Trigonal PbSi3C2Ge2 from first principles

PbSi3C2Ge2 was derived from SnSi3C2Ge2 (P3m1; itself made from SiC by substitution) by replacing Sn by Pb.

How was it computed?
rVV10: plane-wave DFT (VASP), gave the structure

Computing times, on virtual CPUs of a shared Intel Xeon (Granite Rapids) server
Method | k-points | One run
rVV10 (VASP) | 14×14×3 | not given
SCAN (GPAW) | 14×14×3 | 5.3 min on 6 CPUs
One run is the wall time to compute the 8-atom cell from scratch, at fixed geometry with those k-points, plus any analysis of its bands, orbitals and charges, which differs between methods.

A machine-learned potential finds that this structure, once disturbed, distorts and gains at least 61 meV per atom. The density of states is a broadened average over interpolated bands, and can be 20% or more from the value at the Fermi level itself. The formation energy's elemental references include diamond-cubic C. The geometry comes from the rVV10 functional, which tends to make lattice constants too large, by up to about 3%.

Where are the atoms?
The crystal is trigonal (P3m1). Its primitive cell in fractional coordinates:
a, b, c = 3.226, 3.226, 15.244 Å; α, β, γ = 90°, 90°, 120°
C 0.3333 0.6667 0.264
C 0 0 0.4273
Si 0.6667 0.3333 0.9677
Si 0.3333 0.6667 0.3961
Si 0 0 0.2306
Ge 0.6667 0.3333 0.8065
Ge 0 0 0.0675
Pb 0 0 0.5923

What does the calculation predict?
Method | Formation energy (eV/atom) | Volume per atom (Å³) | Density of states at E_F (states/eV per atom)
rVV10 | 0.242 | 17.17 | 0.17

It has no band gap in rVV10.

What is known of its stability?
In rVV10 it is unstable against its elements.